Relaxed structures from a DFT study of N on Se's site in CdSe (P63mc)

They can include metastable forms and reference structures, such as a clean host or a free molecule. Learned potentials proposed many of the starting structures, and made any amorphous part.

A periodic cell (Cd24NSe23, charge -1), relaxed in r2SCAN+rVV10:
48
Lattice="8.6326 0 -7.0431 -4.3163 7.476 -7.0431 4.3163 7.476 7.0431" pbc="T T T"
Cd 6.117 8.951 -10.717
Cd 4.33 5.004 -10.605
Se 2.162 8.735 -8.011
Se 6.418 8.714 -8.006
Se 4.29 4.95 -7.934
Cd 6.451 6.232 -7.063
Cd 2.15 6.256 -7.077
Cd -0.009 9.928 -7.063
Cd 8.567 9.947 -7.074
Cd -2.175 6.232 -7.003
Cd 4.295 9.94 -6.996
Cd 8.621 2.485 -6.565
Se 4.42 2.469 -4.355
N 8.651 2.511 -4.39
Se 2.157 6.248 -4.408
Se 6.561 6.172 -4.404
Se -2.152 6.329 -4.353
Se -0.082 9.958 -4.402
Se 8.668 9.963 -4.406
Se 6.52 13.816 -4.406
Se 4.334 9.978 -4.349
Cd 6.88 1.475 -3.677
Cd 8.652 4.564 -3.668
Cd 4.347 4.996 -3.565
Cd 2.208 1.282 -3.467
Cd -0.007 5.009 -3.468
Cd 6.521 8.678 -3.533
Cd 10.824 8.693 -3.463
Cd 2.113 8.753 -3.526
Cd 4.384 12.517 -3.529
Se 8.618 4.923 -0.958
Se 4.29 4.971 -0.893
Se 2.121 8.692 -0.867
Se 6.463 8.703 -0.873
Se -0.009 12.453 -0.891
Se 4.297 12.452 -0.871
Se 2.069 1.27 -0.81
Se -0.029 4.891 -0.81
Se 10.85 8.743 -0.806
Cd 2.118 6.189 0.038
Cd 6.481 6.182 -0.032
Cd 10.74 6.205 -0.026
Cd 4.287 9.944 0.004
Cd 8.636 9.929 0.037
Se 6.506 6.261 2.637
Se 2.103 6.181 2.69
Se 4.336 9.98 2.66
Cd 4.336 4.991 3.479

A periodic cell (Cd24NSe23, charge +1), relaxed in r2SCAN+rVV10:
48
Lattice="8.6326 0 -7.0431 -4.3163 7.476 -7.0431 4.3163 7.476 7.0431" pbc="T T T"
Cd 4.318 5.058 -10.583
Cd 1.685 8.396 -10.421
Se 6.452 8.796 -8.047
Se 4.274 4.953 -7.944
Se 2.238 8.694 -7.93
Cd 6.405 6.307 -7.157
Cd 2.118 6.184 -7.061
Cd -2.242 6.258 -6.997
Cd 0.051 9.927 -7.046
Cd 4.383 9.973 -6.97
Cd 8.88 2.778 -6.609
N 9.538 3.394 -4.565
Se 6.443 6.276 -4.488
Se 6.418 13.611 -4.511
Se 4.252 2.504 -4.39
Se 2.189 6.178 -4.429
Se -2.291 6.535 -4.368
Se 0.253 9.773 -4.425
Se 8.691 9.991 -4.377
Se 4.361 9.937 -4.34
Cd -0.112 5.191 -3.664
Cd -2.227 9.196 -3.678
Cd 0.082 12.237 -3.566
Cd 4.351 5 -3.528
Cd 6.55 8.728 -3.472
Cd 4.224 12.437 -3.516
Cd 2.052 1.339 -3.404
Cd 8.17 4.696 -3.373
Cd 2.317 8.574 -3.368
Cd 10.867 9.399 -3.081
Se -0.169 4.957 -1.027
Se 4.344 4.94 -0.908
Se -0.02 12.428 -0.913
Se 4.229 12.471 -0.863
Se 2.119 1.302 -0.784
Se 8.541 4.983 -0.817
Se 6.479 8.721 -0.843
Se 2.146 8.572 -0.735
Se 10.999 8.848 -0.56
Cd 10.765 6.235 -0.155
Cd 2.055 6.003 -0.108
Cd 4.275 9.952 -0.051
Cd -0.009 9.933 -0.02
Cd 8.648 9.944 0.005
Cd 6.395 6.255 0.083
Se 1.932 5.083 2.419
Se 4.313 10.097 2.605
Se 6.391 6.313 2.717

A periodic cell (Cd24NSe23, charge +3), relaxed in r2SCAN+rVV10:
48
Lattice="8.6326 0 -7.0431 -4.3163 7.476 -7.0431 4.3163 7.476 7.0431" pbc="T T T"
Cd 4.404 5.013 -10.574
N 4.359 9.721 -10.409
Se 4.419 8.818 -8.772
Se 2.067 8.612 -8.163
Se 4.305 5.027 -7.948
Cd 2.131 6.173 -7.009
Cd 6.565 13.679 -6.939
Cd 6.513 5.557 -6.783
Cd 4.208 10.514 -6.701
Se 4.435 2.575 -4.511
Se 2.236 6.245 -4.402
Se -2.122 6.28 -4.431
Se 6.695 6.066 -4.285
Se 4.332 9.92 -4.25
Se 8.717 9.948 -4.285
Se -0.038 9.985 -4.328
Se 6.546 13.713 -4.336
Cd -2.377 8.855 -4.177
Cd 6.67 1.359 -4.044
Cd 0.058 5.003 -3.651
Cd 2.367 1.24 -3.575
Cd 6.553 8.614 -3.586
Cd 4.395 5.026 -3.52
Cd 2.103 8.681 -3.472
Cd 10.818 8.55 -3.431
Cd 4.388 12.47 -3.429
Cd 8.697 4.5 -3.34
Se 0.084 5.042 -0.964
Se 6.48 8.784 -0.951
Se 2.471 1.226 -0.874
Cd 0.206 2.461 -0.855
Se 4.337 5.083 -0.883
Se 0.008 12.456 -0.912
Se 8.614 5.283 -0.831
Se 2.218 8.635 -0.838
Se 10.881 8.72 -0.755
Se 4.316 12.391 -0.806
Cd 8.62 9.99 -0.11
Cd 2.171 13.679 -0.037
Cd 4.46 2.712 0.11
Cd 6.399 6.394 0.073
Cd 4.358 9.91 0.094
Cd 2.187 6.186 0.162
Cd 0.553 10.237 0.252
Se 6.55 6.214 2.688
Se 2.048 6.047 2.758
Se 4.368 9.885 2.769
Cd 4.356 5.048 3.479

A periodic cell (Cd24NSe23, charge +3, atomic moments summing to 1.3 μB), relaxed in r2SCAN+rVV10:
48
Lattice="8.6326 0 -7.0431 -4.3163 7.476 -7.0431 4.3163 7.476 7.0431" pbc="T T T"
Cd 1.621 8.418 -10.326
Se 6.373 8.775 -8.222
Se 4.248 4.989 -7.858
Se 2.143 8.659 -7.838
Cd 6.354 6.373 -7.159
Cd 8.258 2.658 -7.117
Cd 4.34 9.949 -7.103
Cd 8.477 9.9 -7.089
Cd 6.378 13.671 -7.011
Cd 2.091 6.158 -6.922
Cd 0.303 10.191 -6.847
Se 6.399 6.326 -4.496
Se 4.283 9.981 -4.475
Se 4.369 2.614 -4.422
Se 8.555 9.936 -4.434
Se 6.532 13.686 -4.398
Se -2.175 6.118 -4.26
Se 2.141 6.28 -4.317
Se 0.089 10.1 -4.274
Cd -2.037 8.678 -3.834
Cd 10.741 8.766 -3.575
Cd 4.368 12.421 -3.568
Cd 4.319 5.095 -3.483
Cd 6.394 8.785 -3.478
Cd 0.065 5.041 -3.361
Cd 8.581 5.636 -3.358
Cd 2.206 8.754 -3.438
Cd 8.598 12.358 -3.426
Cd 0.044 12.571 -3.369
Se 4.268 5.028 -0.87
Se 8.54 4.987 -0.868
Se 10.685 8.662 -0.899
Se 4.311 12.456 -0.925
Se 2.084 8.748 -0.82
Se 6.39 8.72 -0.829
Se -0.097 12.441 -0.782
Se -0.037 5.084 -0.723
Se 2.276 1.137 -0.33
Cd 8.562 9.971 -0.057
Cd 4.229 9.99 0.009
Cd 6.407 6.24 0.058
Cd 2.17 6.291 0.059
Cd 2.134 13.252 0.21
N 1.348 1.704 1.057
Se 2.224 6.25 2.682
Se 6.512 6.255 2.716
Se 4.243 10.08 2.686
Cd 6.449 8.814 2.911

A periodic cell (Cd24NSe23, atomic moments summing to 0.7 μB), relaxed in r2SCAN+rVV10:
48
Lattice="8.6326 0 -7.0431 -4.3163 7.476 -7.0431 4.3163 7.476 7.0431" pbc="T T T"
Cd 6.202 8.913 -10.669
Cd 4.333 5.009 -10.597
Se 6.443 8.703 -7.976
Se 4.296 4.964 -7.935
Se 2.174 8.724 -7.95
Cd 2.149 6.241 -7.057
Cd 8.587 9.927 -7.065
Cd 4.285 2.502 -6.996
Cd 6.414 6.237 -7.013
Cd 4.319 9.936 -6.982
Cd 0.048 9.976 -7.011
Cd 6.461 13.624 -7.012
Se 4.455 2.474 -4.368
Se 6.576 6.185 -4.378
Se -2.161 6.33 -4.372
Se 2.191 6.256 -4.403
Se -0.061 9.948 -4.376
Se 8.653 9.977 -4.411
Se 6.519 13.819 -4.375
Se 4.351 9.977 -4.343
N 8.659 2.516 -3.928
Cd 6.822 1.434 -3.583
Cd 8.655 4.654 -3.574
Cd 4.364 4.991 -3.563
Cd 2.264 1.252 -3.539
Cd 0.005 5.05 -3.545
Cd 6.524 8.693 -3.505
Cd 2.149 8.751 -3.511
Cd 4.39 12.498 -3.508
Se 2.217 1.194 -0.865
Se 8.632 4.932 -0.896
Se -0.015 5.022 -0.868
Se 4.322 4.969 -0.902
Se 2.147 8.7 -0.854
Se 6.468 8.705 -0.852
Se 10.727 8.661 -0.882
Se -0.01 12.429 -0.895
Se 4.312 12.436 -0.854
Cd -0.01 2.461 -0.55
Cd 2.193 6.207 0.033
Cd 6.489 6.193 -0.011
Cd 4.303 9.942 0.04
Cd 2.131 13.633 0.041
Se 6.514 6.23 2.643
Se 2.116 6.152 2.666
Se 4.349 9.972 2.708
Cd 4.343 4.986 3.488
Cd 2.153 8.665 3.485

A periodic cell (Cd24NSe23, charge +2, atomic moments summing to 0.7 μB), relaxed in r2SCAN+rVV10:
48
Lattice="8.6326 0 -7.0431 -4.3163 7.476 -7.0431 4.3163 7.476 7.0431" pbc="T T T"
Cd 4.303 5.049 -10.572
Cd 1.651 8.381 -10.418
Se 6.443 8.807 -8.008
Se 4.247 4.95 -7.937
Se 2.231 8.699 -7.934
Cd 6.355 6.312 -7.157
Cd 2.109 6.195 -7.051
Cd 0.051 9.916 -7.069
Cd 4.304 2.487 -7.004
Cd -2.221 6.259 -6.978
Cd 8.614 9.934 -7.02
Cd 4.357 9.971 -6.952
Cd 8.817 2.739 -6.698
N 9.648 3.365 -4.654
Se 6.447 6.264 -4.488
Se 6.412 13.605 -4.504
Se 4.245 2.527 -4.362
Se 2.188 6.195 -4.417
Se -2.297 6.516 -4.356
Se 0.225 9.802 -4.434
Se 8.679 9.984 -4.356
Se 4.365 9.944 -4.337
Cd -0.105 5.178 -3.677
Cd -2.191 9.115 -3.606
Cd 4.334 5.017 -3.486
Cd 6.54 8.73 -3.452
Cd 4.232 12.439 -3.5
Cd 2.049 1.344 -3.403
Cd 8.251 4.78 -3.428
Cd 2.304 8.602 -3.396
Cd 0.22 12.209 -3.433
Cd 10.862 9.435 -3.072
Se -0.22 4.955 -1.03
Se 4.321 4.956 -0.856
Se 8.556 4.966 -0.876
Se 4.23 12.477 -0.855
Se 2.112 1.3 -0.774
Se 2.137 8.636 -0.761
Se 6.48 8.716 -0.833
Se -0.027 12.435 -0.849
Se 10.951 8.843 -0.558
Cd 2.001 6.074 -0.281
Cd 10.748 6.242 -0.124
Cd 4.292 9.962 -0.042
Cd 6.417 6.253 0.067
Se 2.054 4.907 2.266
Se 4.309 10.09 2.611
Se 6.407 6.317 2.705

A periodic cell (Cd24NSe23, atomic moments summing to 0.7 μB), relaxed in r2SCAN+rVV10:
48
Lattice="8.6326 0 -7.0431 -4.3163 7.476 -7.0431 4.3163 7.476 7.0431" pbc="T T T"
Cd 6.11 8.921 -10.737
Se 4.294 4.942 -7.95
Se 2.17 8.727 -8.012
Se 6.418 8.706 -8.03
Cd 2.155 6.238 -7.085
Cd 6.461 6.224 -7.086
Cd -0.012 9.927 -7.076
Cd 8.573 9.935 -7.089
Cd -2.166 6.229 -7.024
Cd 4.31 9.942 -7.005
Cd 8.571 2.45 -6.577
Se 4.425 2.454 -4.366
N 8.656 2.5 -4.41
Se 2.154 6.233 -4.422
Se 6.557 6.163 -4.424
Se -2.155 6.313 -4.375
Se -0.089 9.946 -4.418
Se 4.33 9.967 -4.364
Se 8.661 9.951 -4.425
Se 6.522 13.809 -4.424
Cd 6.866 1.458 -3.651
Cd 8.631 4.557 -3.682
Cd 4.34 4.984 -3.573
Cd 8.643 12.464 -3.573
Cd 2.197 1.268 -3.472
Cd -0.012 4.992 -3.478
Cd 2.107 8.733 -3.537
Cd 6.516 8.668 -3.543
Cd 4.377 12.504 -3.545
Se 8.622 4.92 -0.979
Se 4.296 4.966 -0.907
Se 2.123 8.677 -0.883
Se 6.473 8.692 -0.887
Se -0.004 12.443 -0.906
Se 4.299 12.444 -0.893
Se 2.06 1.269 -0.819
Se -0.028 4.867 -0.823
Se 10.839 8.726 -0.837
Cd 2.117 6.174 0.025
Cd 6.49 6.177 -0.041
Cd 10.752 6.192 -0.037
Cd 4.293 9.934 -0.021
Cd 8.637 9.928 0.029
Se 6.501 6.251 2.622
Se 4.337 9.967 2.634
Se 2.1 6.164 2.673
Cd 4.33 4.978 3.475
Cd 2.188 8.682 3.543

A periodic cell (Cd48NSe47, charge -1), relaxed in r2SCAN+rVV10:
96
Lattice="0 0 14.0861 12.9489 7.476 0 0 14.9521 0" pbc="T T T"
Cd 4.271 2.474 0.032
Cd 2.115 6.193 0.045
Cd 6.46 6.215 0.014
Cd 10.791 6.248 0.03
Cd 8.656 9.946 0.045
Cd 4.303 9.955 0.031
Cd 2.136 13.73 0.045
Cd 6.461 13.694 0.015
Cd 10.793 13.671 0.035
Cd 8.62 17.434 0.023
Cd 12.936 17.432 0.015
Cd 12.939 9.961 0.484
N 0.008 2.497 2.657
Se 4.219 2.466 2.676
Se 2.091 6.162 2.688
Se 6.484 6.233 2.663
Se 10.826 6.34 2.672
Se 8.742 9.941 2.686
Se 0.012 9.976 2.664
Se 4.326 9.973 2.683
Se 10.879 13.635 2.677
Se 6.485 13.711 2.664
Se 2.146 13.814 2.687
Se 8.643 17.448 2.674
Cd 1.784 1.473 3.376
Cd 0.013 4.546 3.376
Cd 11.184 8.948 3.378
Cd 4.307 4.975 3.501
Cd 8.693 5.027 3.509
Cd 2.16 8.673 3.523
Cd 6.538 8.746 3.522
Cd 0.01 12.494 3.502
Cd 4.286 12.502 3.524
Cd 8.667 12.454 3.503
Cd 10.813 16.144 3.508
Cd 6.428 16.228 3.508
Se 2.106 1.258 6.073
Se 10.813 8.734 6.071
Se 12.94 12.403 6.074
Se 4.305 4.973 6.168
Se 2.146 8.697 6.182
Se 6.475 8.717 6.18
Se 8.618 12.449 6.17
Se 4.289 12.455 6.183
Se 6.446 16.195 6.17
Se 10.778 16.168 6.169
Se 8.638 19.935 6.169
Se 12.937 19.922 6.168
Cd 4.248 2.463 7.021
Cd 2.106 6.18 7.021
Cd 6.464 6.214 7.043
Cd 10.793 6.274 7.021
Cd 8.671 9.941 7.022
Cd 2.13 13.748 7.021
Cd 6.461 13.696 7.044
Cd 10.819 13.654 7.019
Cd 8.618 17.433 7.029
Cd 12.931 17.429 7.044
Cd 4.304 9.954 7.054
Cd 12.931 9.953 7.082
Se 0.008 2.495 9.719
Se 4.302 2.484 9.687
Se 2.141 6.22 9.686
Se 6.476 6.233 9.7
Se 10.799 6.26 9.687
Se 0.009 9.978 9.701
Se 4.326 9.972 9.712
Se 8.665 9.96 9.688
Se 2.167 13.734 9.688
Se 6.489 13.709 9.702
Se 10.822 13.697 9.685
Se 8.643 17.447 9.689
Cd 2.151 1.259 10.645
Cd 0.009 4.969 10.647
Cd 4.31 4.981 10.572
Cd 8.652 4.995 10.572
Cd 2.164 8.712 10.582
Cd 6.499 8.732 10.586
Cd 0.009 12.482 10.572
Cd 4.318 12.475 10.583
Cd 8.657 12.457 10.572
Cd 6.474 16.211 10.574
Cd 10.802 16.19 10.575
Cd 10.817 8.737 10.651
Se 4.297 4.975 13.222
Se 2.148 8.693 13.233
Se 6.479 8.721 13.237
Se 8.619 12.443 13.221
Se 4.288 12.455 13.235
Se 6.45 16.199 13.228
Se 10.777 16.172 13.229
Se 8.637 19.933 13.226
Se 12.942 19.927 13.221
Se 2.067 1.282 13.286
Se 10.862 8.758 13.292
Se 12.931 12.362 13.287

A periodic cell (Cd48NSe47, charge +1), relaxed in r2SCAN+rVV10:
96
Lattice="0 0 14.0861 12.9489 7.476 0 0 14.9521 0" pbc="T T T"
Cd 6.467 6.281 0.004
Cd 2.143 13.812 0.07
Cd 0.277 2.828 0.364
N 0.91 3.436 2.431
Se 1.905 5.15 2.438
Se 8.592 10 2.629
Se 4.325 10.129 2.616
Se 6.442 13.683 2.609
Se 4.546 17.276 2.552
Se 8.704 17.44 2.643
Se 12.923 17.523 2.608
Se 10.74 21.126 2.609
Se 6.395 6.3 2.658
Se 10.693 13.708 2.652
Se 2.017 14.02 2.704
Cd 2.082 1.751 3.324
Cd 4.38 4.774 3.413
Cd 8.534 4.964 3.51
Cd 4.176 12.693 3.494
Cd 6.403 8.798 3.572
Cd 8.538 12.474 3.587
Cd 6.646 16.109 3.596
Cd 10.843 16.197 3.58
Cd 12.946 20.026 3.569
Cd 10.275 8.418 3.748
Cd 2.161 9.291 3.719
Cd 12.441 12.084 3.669
Se 2.133 1.302 5.989
Se 4.327 4.965 6.065
Se 4.251 12.463 6.138
Se 8.631 5.018 6.159
Se 2.157 8.691 6.213
Se 10.807 8.723 6.244
Se 6.474 8.756 6.207
Se 8.591 12.426 6.213
Se 12.831 12.426 6.218
Se 6.493 16.181 6.215
Se 10.804 16.219 6.205
Se 12.93 19.936 6.209
Cd 2.142 6.125 6.929
Cd 4.281 2.48 6.985
Cd 6.444 6.233 7.017
Cd 2.133 13.797 6.996
Cd 0.076 2.467 7.105
Cd 0.007 9.973 7.123
Cd 4.31 9.991 7.103
Cd 6.415 13.675 7.057
Cd 10.696 13.742 7.101
Cd 8.634 17.482 7.055
Cd 8.64 9.955 7.165
Cd 10.778 21.168 7.15
Se 2.179 6.227 9.589
Se 4.324 17.429 9.633
Se 0.022 2.477 9.717
Se 6.475 6.255 9.658
Se 4.309 9.987 9.742
Se 6.463 13.675 9.695
Se 10.756 13.741 9.722
Se 2.148 13.772 9.651
Se 8.667 17.49 9.694
Se 10.796 6.295 9.791
Se 8.7 9.939 9.8
Se 0.045 9.981 9.757
Cd 0.008 5.001 10.443
Cd 4.328 4.968 10.497
Cd 6.505 16.196 10.482
Cd 2.19 1.278 10.632
Cd 8.616 5.019 10.59
Cd 2.181 8.666 10.615
Cd 6.479 8.731 10.577
Cd 0.028 12.498 10.579
Cd 4.266 12.501 10.577
Cd 8.619 12.454 10.6
Cd 10.806 16.231 10.597
Cd 10.875 8.765 10.795
Se 4.374 4.992 13.14
Se 12.858 12.532 13.08
Se 6.571 16.211 13.128
Se 8.654 5.069 13.238
Se 6.521 8.773 13.23
Se 0.041 12.5 13.229
Se 4.264 12.526 13.227
Se 8.622 12.471 13.24
Se 10.822 16.256 13.241
Se 2.17 1.346 13.269
Se 2.217 8.632 13.284
Se 11.064 8.887 13.454
Cd 2.133 6.081 14.007
Cd 10.833 6.326 14.024
Cd 0.078 9.988 14.017
Cd 4.339 10.02 14.029
Cd 8.735 9.959 14.037
Cd 6.463 13.745 14.041
Cd 4.426 17.447 14.008
Cd 10.764 13.76 14.077
Cd 8.659 17.514 14.077

A periodic cell (Cd48NSe47, charge +3), relaxed in r2SCAN+rVV10:
96
Lattice="0 0 14.0861 12.9489 7.476 0 0 14.9521 0" pbc="T T T"
Cd 4.346 9.919 0.018
Cd 4.403 17.491 0.025
Cd 2.213 6.232 0.076
Cd 10.765 13.7 0.07
Se 6.511 6.212 2.613
Se 0.021 9.906 2.614
Se 8.687 10.023 2.56
Se 2.13 13.725 2.619
Se 6.465 13.685 2.607
Se 8.65 17.381 2.64
Se 10.83 21.16 2.604
Se 4.218 2.497 2.677
Se 2.009 6.05 2.698
Se 4.316 9.886 2.659
Se 10.949 13.526 2.688
Cd 1.884 1.364 2.784
Cd 10.914 8.79 3.024
Cd 4.311 5.042 3.431
Cd 6.556 8.712 3.448
Cd 4.307 12.413 3.407
Cd 10.829 16.071 3.437
Cd 6.436 16.177 3.432
Cd 2.135 8.587 3.485
Cd 0.013 12.388 3.457
Cd 8.657 12.516 3.455
Cd 8.66 19.892 3.477
N 12.943 9.706 3.647
Cd 12.946 11.983 3.639
Se 0.112 1.349 5.282
Se 10.731 8.656 5.96
Se 8.596 4.987 6.119
Se 4.294 5.083 6.102
Se 2.245 8.81 6.122
Se 6.669 8.774 6.105
Se 4.399 12.493 6.069
Se 8.635 12.562 6.113
Se 6.482 16.186 6.094
Se 10.795 16.26 6.079
Se 12.908 19.913 6.112
Se 12.941 12.739 6.186
Cd 6.481 6.304 7.001
Cd 0.014 9.914 7.013
Cd 4.47 9.977 6.952
Cd 8.653 17.454 6.986
Cd 10.749 21.115 7.026
Cd 2.218 6.385 7.109
Cd 8.638 10.185 7.135
Cd 6.489 13.745 7.106
Cd 10.707 13.855 7.079
Cd 4.835 2.84 7.222
Cd 2.183 13.093 7.206
Cd 12.88 10.514 7.401
Se 6.49 6.22 9.637
Se 4.329 9.963 9.6
Se 8.649 17.42 9.63
Se 10.804 21.16 9.649
Se 4.338 2.511 9.731
Se 2.195 6.231 9.718
Se 0.022 9.921 9.651
Se 8.658 9.98 9.724
Se 2.174 13.687 9.719
Se 6.466 13.717 9.715
Se 10.795 13.716 9.694
Se -0.001 2.485 9.884
Cd 6.455 8.71 10.51
Cd 8.635 19.903 10.506
Cd 12.937 19.872 10.52
Cd 4.356 5.026 10.611
Cd 0.012 5.098 10.616
Cd 10.723 8.632 10.616
Cd 2.197 8.734 10.573
Cd 4.35 12.403 10.58
Cd 8.637 12.496 10.564
Cd 2.232 16.164 10.6
Cd 6.524 16.206 10.595
Cd 10.796 16.208 10.584
Se 8.628 19.889 13.149
Se 4.339 4.997 13.235
Se 2.195 8.684 13.211
Se 6.477 8.699 13.15
Se 0.007 12.391 13.151
Se 4.343 12.406 13.207
Se 8.647 12.491 13.189
Se 6.488 16.191 13.222
Se 10.804 16.158 13.221
Se 0.017 5.039 13.258
Se 10.748 8.645 13.285
Se 2.229 16.139 13.29
Cd -0.001 2.487 13.397
Cd 8.567 10.015 14.006
Cd 6.528 6.229 14.058
Cd 0.029 9.908 14.058
Cd 2.155 13.561 14.058
Cd 6.473 13.696 14.051
Cd 8.662 17.424 14.084
Cd 10.797 21.032 14.056

A periodic cell (Cd48NSe47, atomic moments summing to 0.7 μB), relaxed in r2SCAN+rVV10:
96
Lattice="0 0 14.0861 12.9489 7.476 0 0 14.9521 0" pbc="T T T"
Cd 4.326 9.973 0.013
Cd 8.639 17.446 0.012
Cd 4.367 2.544 0.056
Cd 2.235 6.244 0.057
Cd 8.596 10.022 0.056
Cd 2.135 13.645 0.06
Cd 10.729 13.716 0.054
Cd 10.821 21.123 0.058
Se 6.485 6.236 2.624
Se 0.001 9.958 2.622
Se 6.465 13.716 2.623
Se 4.231 2.477 2.68
Se 2.103 6.165 2.68
Se 10.823 6.309 2.684
Se 4.32 9.972 2.66
Se 8.72 9.953 2.682
Se 10.846 13.635 2.679
Se 2.125 13.787 2.685
Se 8.638 17.442 2.659
N 0.002 2.49 2.97
Cd 1.858 1.417 3.395
Cd 0 4.635 3.383
Cd 11.091 8.893 3.391
Cd 4.326 4.99 3.503
Cd 8.663 5.01 3.507
Cd 2.149 8.686 3.504
Cd 6.515 8.734 3.509
Cd -0.001 12.449 3.514
Cd 4.288 12.494 3.51
Cd 8.619 12.464 3.503
Cd 6.436 16.215 3.509
Cd 10.806 16.153 3.506
Se 2.112 1.277 6.088
Se 0.002 4.927 6.08
Se 10.847 8.749 6.086
Se 4.335 4.991 6.159
Se 2.161 8.711 6.154
Se 6.491 8.728 6.159
Se 0 12.443 6.168
Se 4.305 12.47 6.159
Se 8.619 12.465 6.159
Se 6.468 16.203 6.158
Se 10.796 16.183 6.155
Se 8.646 19.94 6.157
Cd 4.279 2.482 6.988
Cd 2.13 6.198 6.979
Cd 6.49 6.236 7.038
Cd 10.803 6.274 6.992
Cd 0.003 9.951 7.042
Cd 4.321 9.97 7.013
Cd 8.685 9.955 6.986
Cd 6.464 13.711 7.039
Cd 10.823 13.67 6.982
Cd 2.144 13.754 6.988
Cd 8.638 17.443 7.02
Cd 0.004 2.497 7.133
Se 2.152 6.225 9.646
Se 10.813 13.699 9.647
Se 4.299 2.482 9.653
Se 6.484 6.235 9.688
Se 10.791 6.251 9.657
Se 0.005 9.961 9.691
Se 4.322 9.97 9.666
Se 8.651 9.964 9.653
Se 2.16 13.722 9.654
Se 6.472 13.713 9.689
Se 8.64 17.443 9.671
Se 0.002 2.493 9.782
Cd 4.311 4.977 10.513
Cd 2.173 8.71 10.545
Cd 6.486 8.739 10.544
Cd -0.001 12.472 10.516
Cd 4.305 12.46 10.545
Cd 8.648 12.461 10.512
Cd 6.468 16.217 10.543
Cd 10.79 16.183 10.549
Cd 8.648 19.934 10.545
Cd 0.011 5.015 10.594
Cd 10.765 8.713 10.61
Cd 2.179 16.179 10.606
Se 4.341 4.995 13.17
Se 2.18 8.71 13.197
Se 6.487 8.742 13.197
Se 0.004 12.44 13.175
Se 4.3 12.461 13.197
Se 8.618 12.471 13.171
Se 6.475 16.218 13.195
Se 10.786 16.184 13.199
Se 8.658 19.935 13.197
Se 0.01 5.046 13.266
Se 10.756 8.703 13.281
Se 2.209 16.173 13.276
Cd 0.011 2.505 13.743
Cd 6.502 6.244 14.062
Cd 0.009 9.943 14.061
Cd 6.457 13.719 14.061

A periodic cell (Cd48NSe47, charge +2, atomic moments summing to 0.7 μB), relaxed in r2SCAN+rVV10:
96
Lattice="0 0 14.0861 12.9489 7.476 0 0 14.9521 0" pbc="T T T"
Cd 2.126 13.782 0.046
Cd 0.197 2.767 0.241
N 1.058 3.384 2.312
Se 2.03 4.958 2.263
Se 4.564 17.278 2.547
Se 6.401 6.3 2.639
Se 8.611 9.986 2.604
Se 4.359 10.134 2.598
Se 6.471 13.665 2.588
Se 10.713 13.703 2.584
Se 8.701 17.428 2.609
Se 12.928 17.503 2.581
Se 10.752 21.104 2.584
Se 2.022 13.969 2.68
Cd 2.152 1.637 3.361
Cd 4.508 4.726 3.544
Cd 8.546 4.952 3.481
Cd 4.205 12.685 3.488
Cd 6.425 8.797 3.566
Cd 12.582 12.297 3.618
Cd 8.565 12.446 3.568
Cd 6.663 16.081 3.58
Cd 10.836 16.203 3.554
Cd 12.938 19.995 3.567
Cd 10.264 8.38 3.735
Cd 2.187 9.331 3.695
Se 2.151 1.294 6.002
Se 4.34 4.958 6.137
Se 8.635 5.012 6.127
Se 4.263 12.465 6.125
Se 2.169 8.692 6.185
Se 10.804 8.714 6.221
Se 6.478 8.751 6.195
Se 8.604 12.427 6.185
Se 12.895 12.404 6.165
Se 6.495 16.182 6.192
Se 10.818 16.207 6.171
Se 12.934 19.934 6.198
Cd 2.163 6.159 6.979
Cd 6.484 6.243 7.029
Cd 6.429 13.679 7.031
Cd 10.726 13.724 7.034
Cd 2.141 13.775 6.99
Cd 4.3 17.408 7.019
Cd 8.644 17.474 7.013
Cd 0.067 2.433 7.088
Cd 0.016 9.969 7.094
Cd 4.319 9.996 7.08
Cd 8.641 9.957 7.134
Cd 10.776 21.158 7.126
Se 2.162 6.24 9.625
Se 2.144 13.791 9.641
Se 8.655 17.494 9.649
Se 0.015 2.481 9.696
Se 6.47 6.259 9.664
Se 0.035 9.99 9.723
Se 4.308 10.002 9.713
Se 6.456 13.691 9.663
Se 10.749 13.743 9.658
Se 4.314 17.432 9.657
Se 10.785 6.291 9.761
Se 8.691 9.947 9.764
Cd 12.921 12.478 10.414
Cd 4.326 4.977 10.495
Cd 6.474 8.746 10.541
Cd 0.021 12.505 10.532
Cd 4.264 12.514 10.54
Cd 8.611 12.464 10.544
Cd 6.51 16.2 10.464
Cd 10.793 16.235 10.528
Cd 2.171 1.286 10.637
Cd 8.615 5.012 10.563
Cd 2.176 8.711 10.585
Cd 10.855 8.759 10.74
Se 12.801 12.52 13.062
Se 6.562 16.215 13.111
Se 4.341 5.003 13.158
Se 8.626 5.069 13.21
Se 6.509 8.775 13.194
Se 0.019 12.515 13.186
Se 4.255 12.54 13.191
Se 8.593 12.469 13.188
Se 10.809 16.277 13.177
Se 2.171 1.34 13.286
Se 2.209 8.708 13.256
Se 11.011 8.865 13.407
Cd 2.071 6.16 13.787
Cd 10.809 6.305 14.006
Cd 0.041 10.017 13.994
Cd 4.363 10.049 14.018
Cd 8.704 9.973 14.016
Cd 6.447 13.75 14.024
Cd 10.7 13.797 14
Cd 4.433 17.448 13.994
Cd 8.652 17.519 14.046
Cd 6.458 6.296 14.07
